Relaxed structures: Sn6SiGe3

Hydrostatic pressure was applied to Sn6SiGe3. The atoms and the lattice relaxed at each pressure.

Sn6SiGe3 (Imm2), relaxed in HSE12:
{"group": "Imm2", "cell": {"a": 4.34, "b": 4.368, "c": 31.013}, "sites": [["Ge", "2a", 0, 0, 0.1326], ["Ge", "2a", 0, 0, 0.3253], ["Ge", "2b", 0, 0.5, 0.8686], ["Si", "2b", 0, 0.5, 0.6739], ["Sn", "2a", 0, 0, 0.528], ["Sn", "2a", 0, 0, 0.7207], ["Sn", "2a", 0, 0, 0.9173], ["Sn", "2b", 0, 0.5, 0.0837], ["Sn", "2b", 0, 0.5, 0.2767], ["Sn", "2b", 0, 0.5, 0.4731]]}

Sn6SiGe3 (Imm2), at 0.5 GPa, relaxed in r2SCAN:
{"group": "Imm2", "cell": {"a": 4.342, "b": 4.369, "c": 31.046}, "sites": [["Ge", "2a", 0, 0, 0.6329], ["Ge", "2a", 0, 0, 0.8254], ["Ge", "2b", 0, 0.5, 0.3683], ["Si", "2b", 0, 0.5, 0.1739], ["Sn", "2a", 0, 0, 0.0281], ["Sn", "2a", 0, 0, 0.2206], ["Sn", "2a", 0, 0, 0.417], ["Sn", "2b", 0, 0.5, 0.5841], ["Sn", "2b", 0, 0.5, 0.7768], ["Sn", "2b", 0, 0.5, 0.973]]}

Sn6SiGe3 (Imm2), at 0.5 GPa, relaxed in PBEsol:
{"group": "Imm2", "cell": {"a": 4.329, "b": 4.358, "c": 30.931}, "sites": [["Ge", "2a", 0, 0, 0.3681], ["Ge", "2b", 0, 0.5, 0.6332], ["Ge", "2b", 0, 0.5, 0.8253], ["Si", "2a", 0, 0, 0.1738], ["Sn", "2a", 0, 0, 0.5844], ["Sn", "2a", 0, 0, 0.7767], ["Sn", "2a", 0, 0, 0.973], ["Sn", "2b", 0, 0.5, 0.0282], ["Sn", "2b", 0, 0.5, 0.2204], ["Sn", "2b", 0, 0.5, 0.4168]]}

Sn6SiGe3 (Imm2), at 0.5 GPa, relaxed in HSE06:
{"group": "Imm2", "cell": {"a": 4.337, "b": 4.367, "c": 31.014}, "sites": [["Ge", "2a", 0, 0, 0.3685], ["Ge", "2b", 0, 0.5, 0.6327], ["Ge", "2b", 0, 0.5, 0.8253], ["Si", "2a", 0, 0, 0.1739], ["Sn", "2a", 0, 0, 0.5839], ["Sn", "2a", 0, 0, 0.7767], ["Sn", "2a", 0, 0, 0.9731], ["Sn", "2b", 0, 0.5, 0.0281], ["Sn", "2b", 0, 0.5, 0.2206], ["Sn", "2b", 0, 0.5, 0.4172]]}

Sn6SiGe3 (Imm2), at 1 GPa, relaxed in r2SCAN:
{"group": "Imm2", "cell": {"a": 4.329, "b": 4.356, "c": 30.957}, "sites": [["Ge", "2a", 0, 0, 0.133], ["Ge", "2a", 0, 0, 0.3254], ["Ge", "2b", 0, 0.5, 0.8683], ["Si", "2b", 0, 0.5, 0.6739], ["Sn", "2a", 0, 0, 0.5281], ["Sn", "2a", 0, 0, 0.7206], ["Sn", "2a", 0, 0, 0.9169], ["Sn", "2b", 0, 0.5, 0.0841], ["Sn", "2b", 0, 0.5, 0.2768], ["Sn", "2b", 0, 0.5, 0.473]]}

Sn6SiGe3 (Imm2), at 1 GPa, relaxed in PBEsol:
{"group": "Imm2", "cell": {"a": 4.315, "b": 4.345, "c": 30.833}, "sites": [["Ge", "2a", 0, 0, 0.368], ["Ge", "2b", 0, 0.5, 0.6333], ["Ge", "2b", 0, 0.5, 0.8254], ["Si", "2a", 0, 0, 0.1738], ["Sn", "2a", 0, 0, 0.5844], ["Sn", "2a", 0, 0, 0.7767], ["Sn", "2a", 0, 0, 0.973], ["Sn", "2b", 0, 0.5, 0.0282], ["Sn", "2b", 0, 0.5, 0.2204], ["Sn", "2b", 0, 0.5, 0.4168]]}

Sn6SiGe3 (Imm2), at 1 GPa, relaxed in HSE06:
{"group": "Imm2", "cell": {"a": 4.324, "b": 4.355, "c": 30.927}, "sites": [["Ge", "2a", 0, 0, 0.3685], ["Ge", "2b", 0, 0.5, 0.6328], ["Ge", "2b", 0, 0.5, 0.8253], ["Si", "2a", 0, 0, 0.1739], ["Sn", "2a", 0, 0, 0.5839], ["Sn", "2a", 0, 0, 0.7767], ["Sn", "2a", 0, 0, 0.9731], ["Sn", "2b", 0, 0.5, 0.0281], ["Sn", "2b", 0, 0.5, 0.2206], ["Sn", "2b", 0, 0.5, 0.4172]]}

Sn6SiGe3 (Imm2), at 2 GPa, relaxed in r2SCAN:
{"group": "Imm2", "cell": {"a": 4.302, "b": 4.333, "c": 30.789}, "sites": [["Ge", "2a", 0, 0, 0.3682], ["Ge", "2b", 0, 0.5, 0.633], ["Ge", "2b", 0, 0.5, 0.8254], ["Si", "2a", 0, 0, 0.1739], ["Sn", "2a", 0, 0, 0.5842], ["Sn", "2a", 0, 0, 0.7768], ["Sn", "2a", 0, 0, 0.973], ["Sn", "2b", 0, 0.5, 0.0281], ["Sn", "2b", 0, 0.5, 0.2205], ["Sn", "2b", 0, 0.5, 0.4168]]}

Sn6SiGe3 (Imm2), at 2 GPa, relaxed in PBEsol:
{"group": "Imm2", "cell": {"a": 4.29, "b": 4.32, "c": 30.649}, "sites": [["Ge", "2a", 0, 0, 0.368], ["Ge", "2b", 0, 0.5, 0.6334], ["Ge", "2b", 0, 0.5, 0.8254], ["Si", "2a", 0, 0, 0.1737], ["Sn", "2a", 0, 0, 0.5845], ["Sn", "2a", 0, 0, 0.7768], ["Sn", "2a", 0, 0, 0.973], ["Sn", "2b", 0, 0.5, 0.0283], ["Sn", "2b", 0, 0.5, 0.2203], ["Sn", "2b", 0, 0.5, 0.4167]]}

Sn6SiGe3 (Imm2), at 2 GPa, relaxed in HSE06:
{"group": "Imm2", "cell": {"a": 4.298, "b": 4.331, "c": 30.762}, "sites": [["Ge", "2a", 0, 0, 0.6328], ["Ge", "2a", 0, 0, 0.8253], ["Ge", "2b", 0, 0.5, 0.3684], ["Si", "2b", 0, 0.5, 0.1739], ["Sn", "2a", 0, 0, 0.0281], ["Sn", "2a", 0, 0, 0.2206], ["Sn", "2a", 0, 0, 0.4171], ["Sn", "2b", 0, 0.5, 0.584], ["Sn", "2b", 0, 0.5, 0.7767], ["Sn", "2b", 0, 0.5, 0.9731]]}

Sn6SiGe3 (Imm2), at 2 GPa, relaxed in HSE12:
{"group": "Imm2", "cell": {"a": 4.288, "b": 4.321, "c": 30.693}, "sites": [["Ge", "2a", 0, 0, 0.8685], ["Ge", "2b", 0, 0.5, 0.1327], ["Ge", "2b", 0, 0.5, 0.3254], ["Si", "2a", 0, 0, 0.6739], ["Sn", "2a", 0, 0, 0.0839], ["Sn", "2a", 0, 0, 0.2768], ["Sn", "2a", 0, 0, 0.473], ["Sn", "2b", 0, 0.5, 0.528], ["Sn", "2b", 0, 0.5, 0.7206], ["Sn", "2b", 0, 0.5, 0.9172]]}
